Relaxed structures: CaIrInGa2Al

In CaIrInGa2Al, one Ca atom in 4 was replaced by Na, Sr or Zr. All runs used one cell of 24 atoms, in which the atoms and the lattice relaxed.

CaIrInGa2Al (Pmma), relaxed in r2SCAN:
{"group": "Pmma", "cell": {"a": 7.845, "b": 4.146, "c": 7.149}, "sites": [["Al", "2a", 0, 0, 0], ["Ca", "2e", 0.25, 0, 0.3996], ["Ga", "4j", 0.0665, 0.5, 0.6902], ["In", "2f", 0.25, 0.5, 0.0734], ["Ir", "2e", 0.25, 0, 0.8052]]}

CaIrInGa2Al (Pmma), relaxed in PBEsol:
{"group": "Pmma", "cell": {"a": 7.817, "b": 4.113, "c": 7.106}, "sites": [["Al", "2a", 0, 0, 0], ["Ca", "2e", 0.25, 0, 0.3975], ["Ga", "4j", 0.0658, 0.5, 0.6872], ["In", "2f", 0.25, 0.5, 0.0729], ["Ir", "2e", 0.25, 0, 0.8023]]}

CaIrInGa2Al (Pmma), relaxed in r2SCAN+rVV10:
{"group": "Pmma", "cell": {"a": 7.811, "b": 4.133, "c": 7.115}, "sites": [["Al", "2a", 0, 0, 0], ["Ca", "2e", 0.25, 0, 0.3982], ["Ga", "4j", 0.066, 0.5, 0.6887], ["In", "2f", 0.25, 0.5, 0.0728], ["Ir", "2e", 0.25, 0, 0.8039]]}

Na substituting for Ca in CaIrInGa2Al (Pmma), 1 in 4, relaxed in r2SCAN:
{"group": "Fmm2", "cell": {"a": 8.307, "b": 15.619, "c": 14.291}, "sites": [["Al", "8c", 0, 0.1239, 0.3746], ["Al", "8c", 0, 0.1246, 0.8741], ["Ca", "4a", 0, 0, 0.1758], ["Ca", "8c", 0, 0.2496, 0.575], ["Ga", "16e", 0.2486, 0.0905, 0.5313], ["Ga", "16e", 0.2491, 0.1585, 0.7201], ["In", "8b", 0.25, 0.25, 0.4115], ["In", "8d", 0.2467, 0, 0.8364], ["Ir", "4a", 0, 0, 0.4732], ["Ir", "4a", 0, 0, 0.973], ["Ir", "8c", 0, 0.2497, 0.2778], ["Na", "4a", 0, 0, 0.6736]]}

Na substituting for Ca in CaIrInGa2Al (Pmma), 1 in 4, relaxed in PBEsol:
{"group": "Fmm2", "cell": {"a": 8.207, "b": 15.647, "c": 14.213}, "sites": [["Al", "8c", 0, 0.1239, 0.3742], ["Al", "8c", 0, 0.1249, 0.8749], ["Ca", "4a", 0, 0, 0.1763], ["Ca", "8c", 0, 0.2498, 0.5745], ["Ga", "16e", 0.2487, 0.0912, 0.532], ["Ga", "16e", 0.2492, 0.158, 0.7192], ["In", "8b", 0.25, 0.25, 0.4118], ["In", "8d", 0.2466, 0, 0.8362], ["Ir", "4a", 0, 0, 0.474], ["Ir", "4a", 0, 0, 0.9741], ["Ir", "8c", 0, 0.2499, 0.2767], ["Na", "4a", 0, 0, 0.6742]]}

Na substituting for Ca in CaIrInGa2Al (Pmma), 1 in 4, relaxed in r2SCAN+rVV10:
{"group": "Fmm2", "cell": {"a": 8.277, "b": 15.557, "c": 14.22}, "sites": [["Al", "8c", 0, 0.1239, 0.3747], ["Al", "8c", 0, 0.1245, 0.874], ["Ca", "4a", 0, 0, 0.1764], ["Ca", "8c", 0, 0.2498, 0.5742], ["Ga", "16e", 0.2486, 0.0908, 0.5321], ["Ga", "16e", 0.2489, 0.1582, 0.7193], ["In", "8b", 0.25, 0.25, 0.4113], ["In", "8d", 0.2467, 0, 0.8366], ["Ir", "4a", 0, 0, 0.474], ["Ir", "4a", 0, 0, 0.9736], ["Ir", "8c", 0, 0.2496, 0.2771], ["Na", "4a", 0, 0, 0.6743]]}

Sr substituting for Ca in CaIrInGa2Al (Pmma), 1 in 4, relaxed in r2SCAN:
{"group": "Fmm2", "cell": {"a": 8.332, "b": 15.682, "c": 14.478}, "sites": [["Al", "8c", 0, 0.1258, 0.1272], ["Al", "8c", 0, 0.1261, 0.6244], ["Ca", "4a", 0, 0, 0.4236], ["Ca", "8c", 0, 0.2495, 0.8258], ["Ga", "16e", 0.2475, 0.1593, 0.4718], ["Ga", "16e", 0.2494, 0.092, 0.2771], ["In", "8b", 0.25, 0.25, 0.1619], ["In", "8d", 0.2472, 0, 0.5896], ["Ir", "4a", 0, 0, 0.2211], ["Ir", "4a", 0, 0, 0.7192], ["Ir", "8c", 0, 0.2486, 0.0278], ["Sr", "4a", 0, 0, 0.9269]]}

Sr substituting for Ca in CaIrInGa2Al (Pmma), 1 in 4, relaxed in PBEsol:
{"group": "Fmm2", "cell": {"a": 8.275, "b": 15.605, "c": 14.357}, "sites": [["Al", "8c", 0, 0.1256, 0.1269], ["Al", "8c", 0, 0.1261, 0.6245], ["Ca", "4a", 0, 0, 0.4254], ["Ca", "8c", 0, 0.2495, 0.8242], ["Ga", "16e", 0.2476, 0.1588, 0.4696], ["Ga", "16e", 0.2495, 0.0923, 0.2794], ["In", "8b", 0.25, 0.25, 0.1613], ["In", "8d", 0.2474, 0, 0.5902], ["Ir", "4a", 0, 0, 0.2231], ["Ir", "4a", 0, 0, 0.7211], ["Ir", "8c", 0, 0.2486, 0.026], ["Sr", "4a", 0, 0, 0.9283]]}

Sr substituting for Ca in CaIrInGa2Al (Pmma), 1 in 4, relaxed in r2SCAN+rVV10:
{"group": "Fmm2", "cell": {"a": 8.311, "b": 15.603, "c": 14.392}, "sites": [["Al", "8c", 0, 0.1258, 0.8773], ["Al", "8c", 0, 0.1261, 0.3744], ["Ca", "4a", 0, 0, 0.1747], ["Ca", "8c", 0, 0.2493, 0.5748], ["Ga", "16e", 0.2475, 0.159, 0.2206], ["Ga", "16e", 0.2493, 0.0922, 0.0283], ["In", "8b", 0.25, 0.25, 0.4114], ["In", "8d", 0.2473, 0, 0.3401], ["Ir", "4a", 0, 0, 0.4701], ["Ir", "4a", 0, 0, 0.972], ["Ir", "8c", 0, 0.2486, 0.777], ["Sr", "4a", 0, 0, 0.6778]]}

Zr substituting for Ca in CaIrInGa2Al (Pmma), 1 in 4, relaxed in r2SCAN:
{"group": "Fmm2", "cell": {"a": 8.32, "b": 15.505, "c": 14.025}, "sites": [["Al", "8c", 0, 0.1222, 0.8661], ["Al", "8c", 0, 0.1238, 0.3789], ["Ca", "4a", 0, 0, 0.1783], ["Ca", "8c", 0, 0.2462, 0.0713], ["Ga", "16e", 0.2438, 0.156, 0.7163], ["Ga", "16e", 0.2484, 0.0923, 0.0346], ["In", "8b", 0.25, 0.25, 0.4097], ["In", "8d", 0.2489, 0, 0.8401], ["Ir", "4a", 0, 0, 0.4821], ["Ir", "4a", 0, 0, 0.9751], ["Ir", "8c", 0, 0.2456, 0.2757], ["Zr", "4a", 0, 0, 0.6771]]}

Zr substituting for Ca in CaIrInGa2Al (Pmma), 1 in 4, relaxed in PBEsol:
{"group": "Fmm2", "cell": {"a": 8.255, "b": 15.435, "c": 13.973}, "sites": [["Al", "8c", 0, 0.1225, 0.8668], ["Al", "8c", 0, 0.1236, 0.3784], ["Ca", "4a", 0, 0, 0.1789], ["Ca", "8c", 0, 0.247, 0.0707], ["Ga", "16e", 0.2439, 0.1558, 0.7155], ["Ga", "16e", 0.2482, 0.0924, 0.0356], ["In", "8b", 0.25, 0.25, 0.4096], ["In", "8d", 0.2488, 0, 0.84], ["Ir", "4a", 0, 0, 0.483], ["Ir", "4a", 0, 0, 0.9762], ["Ir", "8c", 0, 0.2457, 0.2744], ["Zr", "4a", 0, 0, 0.6774]]}

Zr substituting for Ca in CaIrInGa2Al (Pmma), 1 in 4, relaxed in r2SCAN+rVV10:
{"group": "Fmm2", "cell": {"a": 8.29, "b": 15.446, "c": 13.972}, "sites": [["Al", "8c", 0, 0.1223, 0.8664], ["Al", "8c", 0, 0.1238, 0.3788], ["Ca", "4a", 0, 0, 0.1788], ["Ca", "8c", 0, 0.2464, 0.0709], ["Ga", "16e", 0.244, 0.1558, 0.7159], ["Ga", "16e", 0.2484, 0.0925, 0.0349], ["In", "8b", 0.25, 0.25, 0.4095], ["In", "8d", 0.249, 0, 0.8403], ["Ir", "4a", 0, 0, 0.4825], ["Ir", "4a", 0, 0, 0.9757], ["Ir", "8c", 0, 0.2457, 0.2751], ["Zr", "4a", 0, 0, 0.6776]]}
